Relaxed structures: Zr2NbRh

In Zr2NbRh, one Rh atom in 8 was replaced by Ni, Pd or Ir. All runs used one cell of 32 atoms, in which the atoms and the lattice relaxed.

Zr2NbRh (P4/mmm), relaxed in r2SCAN+rVV10:
{"group": "P4/mmm", "cell": {"a": 3.301, "c": 6.875}, "sites": [["Nb", "1c", 0.5, 0.5, 0], ["Rh", "1d", 0.5, 0.5, 0.5], ["Zr", "2g", 0, 0, 0.2632]]}

Zr2NbRh (P4/mmm), relaxed in HSE06:
{"group": "P4/mmm", "cell": {"a": 3.288, "c": 6.963}, "sites": [["Nb", "1c", 0.5, 0.5, 0], ["Rh", "1d", 0.5, 0.5, 0.5], ["Zr", "2g", 0, 0, 0.2643]]}

Ni substituting for Rh in Zr2NbRh (P4/mmm), 1 in 8, relaxed in r2SCAN:
{"group": "I4/mmm", "cell": {"a": 9.354, "c": 13.785}, "sites": [["Nb", "4d", 0, 0.5, 0.25], ["Nb", "4e", 0, 0, 0.2496], ["Nb", "8f", 0.25, 0.25, 0.25], ["Ni", "2a", 0, 0, 0], ["Rh", "2b", 0, 0, 0.5], ["Rh", "4c", 0, 0.5, 0], ["Rh", "8h", 0.2492, 0.2492, 0.5], ["Zr", "16n", 0, 0.2491, 0.1175], ["Zr", "16n", 0, 0.2505, 0.3814]]}

Ni substituting for Rh in Zr2NbRh (P4/mmm), 1 in 8, relaxed in PBEsol:
{"group": "I4/mmm", "cell": {"a": 9.299, "c": 13.502}, "sites": [["Nb", "4d", 0, 0.5, 0.25], ["Nb", "4e", 0, 0, 0.2493], ["Nb", "8f", 0.25, 0.25, 0.25], ["Ni", "2a", 0, 0, 0], ["Rh", "2b", 0, 0, 0.5], ["Rh", "4c", 0, 0.5, 0], ["Rh", "8h", 0.249, 0.249, 0.5], ["Zr", "16n", 0, 0.2491, 0.1183], ["Zr", "16n", 0, 0.2505, 0.3803]]}

Ni substituting for Rh in Zr2NbRh (P4/mmm), 1 in 8, relaxed in r2SCAN+rVV10:
{"group": "I4/mmm", "cell": {"a": 9.33, "c": 13.723}, "sites": [["Nb", "4d", 0, 0.5, 0.25], ["Nb", "4e", 0, 0, 0.2496], ["Nb", "8f", 0.25, 0.25, 0.25], ["Ni", "2a", 0, 0, 0], ["Rh", "2b", 0, 0, 0.5], ["Rh", "4c", 0, 0.5, 0], ["Rh", "8h", 0.2491, 0.2491, 0.5], ["Zr", "16n", 0, 0.249, 0.1175], ["Zr", "16n", 0, 0.2505, 0.3813]]}

Ni substituting for Rh in Zr2NbRh (P4/mmm), 1 in 8, relaxed in HSE06:
{"group": "I4/mmm", "cell": {"a": 9.291, "c": 13.911}, "sites": [["Nb", "4d", 0, 0.5, 0.25], ["Nb", "4e", 0, 0, 0.25], ["Nb", "8f", 0.25, 0.25, 0.25], ["Ni", "2a", 0, 0, 0], ["Rh", "2b", 0, 0, 0.5], ["Rh", "4c", 0, 0.5, 0], ["Rh", "8h", 0.2487, 0.2487, 0.5], ["Zr", "16n", 0, 0.2491, 0.1169], ["Zr", "16n", 0, 0.2506, 0.3821]]}

Pd substituting for Rh in Zr2NbRh (P4/mmm), 1 in 8, relaxed in r2SCAN:
{"group": "I4/mmm", "cell": {"a": 9.388, "c": 13.773}, "sites": [["Nb", "4d", 0, 0.5, 0.25], ["Nb", "4e", 0, 0, 0.2497], ["Nb", "8f", 0.25, 0.25, 0.25], ["Pd", "2a", 0, 0, 0], ["Rh", "2b", 0, 0, 0.5], ["Rh", "4c", 0, 0.5, 0], ["Rh", "8h", 0.2491, 0.2491, 0.5], ["Zr", "16n", 0, 0.25, 0.3813], ["Zr", "16n", 0, 0.252, 0.119]]}

Pd substituting for Rh in Zr2NbRh (P4/mmm), 1 in 8, relaxed in PBEsol:
{"group": "I4/mmm", "cell": {"a": 9.327, "c": 13.509}, "sites": [["Nb", "4d", 0, 0.5, 0.25], ["Nb", "4e", 0, 0, 0.2495], ["Nb", "8f", 0.25, 0.25, 0.25], ["Pd", "2a", 0, 0, 0], ["Rh", "2b", 0, 0, 0.5], ["Rh", "4c", 0, 0.5, 0], ["Rh", "8h", 0.2492, 0.2492, 0.5], ["Zr", "16n", 0, 0.2499, 0.3804], ["Zr", "16n", 0, 0.252, 0.1198]]}

Pd substituting for Rh in Zr2NbRh (P4/mmm), 1 in 8, relaxed in r2SCAN+rVV10:
{"group": "I4/mmm", "cell": {"a": 9.362, "c": 13.713}, "sites": [["Nb", "4d", 0, 0.5, 0.25], ["Nb", "4e", 0, 0, 0.2497], ["Nb", "8f", 0.25, 0.25, 0.25], ["Pd", "2a", 0, 0, 0], ["Rh", "2b", 0, 0, 0.5], ["Rh", "4c", 0, 0.5, 0], ["Rh", "8h", 0.2491, 0.2491, 0.5], ["Zr", "16n", 0, 0.25, 0.3812], ["Zr", "16n", 0, 0.252, 0.1191]]}

Pd substituting for Rh in Zr2NbRh (P4/mmm), 1 in 8, relaxed in HSE06:
{"group": "I4/mmm", "cell": {"a": 9.326, "c": 13.893}, "sites": [["Nb", "4d", 0, 0.5, 0.25], ["Nb", "4e", 0, 0, 0.2498], ["Nb", "8f", 0.25, 0.25, 0.25], ["Pd", "2a", 0, 0, 0], ["Rh", "2b", 0, 0, 0.5], ["Rh", "4c", 0, 0.5, 0], ["Rh", "8h", 0.2489, 0.2489, 0.5], ["Zr", "16n", 0, 0.25, 0.3819], ["Zr", "16n", 0, 0.2522, 0.1185]]}

Ir substituting for Rh in Zr2NbRh (P4/mmm), 1 in 8, relaxed in r2SCAN:
{"group": "I4/mmm", "cell": {"a": 9.366, "c": 13.803}, "sites": [["Ir", "2a", 0, 0, 0], ["Nb", "4d", 0, 0.5, 0.25], ["Nb", "4e", 0, 0, 0.2496], ["Nb", "8f", 0.25, 0.25, 0.25], ["Rh", "2b", 0, 0, 0.5], ["Rh", "4c", 0, 0.5, 0], ["Rh", "8h", 0.2494, 0.2494, 0.5], ["Zr", "16n", 0, 0.2498, 0.1182], ["Zr", "16n", 0, 0.2498, 0.3816]]}

Ir substituting for Rh in Zr2NbRh (P4/mmm), 1 in 8, relaxed in PBEsol:
{"group": "I4/mmm", "cell": {"a": 9.308, "c": 13.528}, "sites": [["Ir", "2a", 0, 0, 0], ["Nb", "4d", 0, 0.5, 0.25], ["Nb", "4e", 0, 0, 0.2496], ["Nb", "8f", 0.25, 0.25, 0.25], ["Rh", "2b", 0, 0, 0.5], ["Rh", "4c", 0, 0.5, 0], ["Rh", "8h", 0.2495, 0.2495, 0.5], ["Zr", "16n", 0, 0.2498, 0.3806], ["Zr", "16n", 0, 0.2499, 0.1192]]}

Ir substituting for Rh in Zr2NbRh (P4/mmm), 1 in 8, relaxed in r2SCAN+rVV10:
{"group": "I4/mmm", "cell": {"a": 9.341, "c": 13.742}, "sites": [["Ir", "2a", 0, 0, 0], ["Nb", "4d", 0, 0.5, 0.25], ["Nb", "4e", 0, 0, 0.2496], ["Nb", "8f", 0.25, 0.25, 0.25], ["Rh", "2b", 0, 0, 0.5], ["Rh", "4c", 0, 0.5, 0], ["Rh", "8h", 0.2495, 0.2495, 0.5], ["Zr", "16n", 0, 0.2498, 0.3815], ["Zr", "16n", 0, 0.2499, 0.1183]]}

Ir substituting for Rh in Zr2NbRh (P4/mmm), 1 in 8, relaxed in HSE06:
{"group": "I4/mmm", "cell": {"a": 9.302, "c": 13.925}, "sites": [["Ir", "2a", 0, 0, 0], ["Nb", "4d", 0, 0.5, 0.25], ["Nb", "4e", 0, 0, 0.2496], ["Nb", "8f", 0.25, 0.25, 0.25], ["Rh", "2b", 0, 0, 0.5], ["Rh", "4c", 0, 0.5, 0], ["Rh", "8h", 0.2494, 0.2494, 0.5], ["Zr", "16n", 0, 0.2499, 0.1177], ["Zr", "16n", 0, 0.2499, 0.382]]}
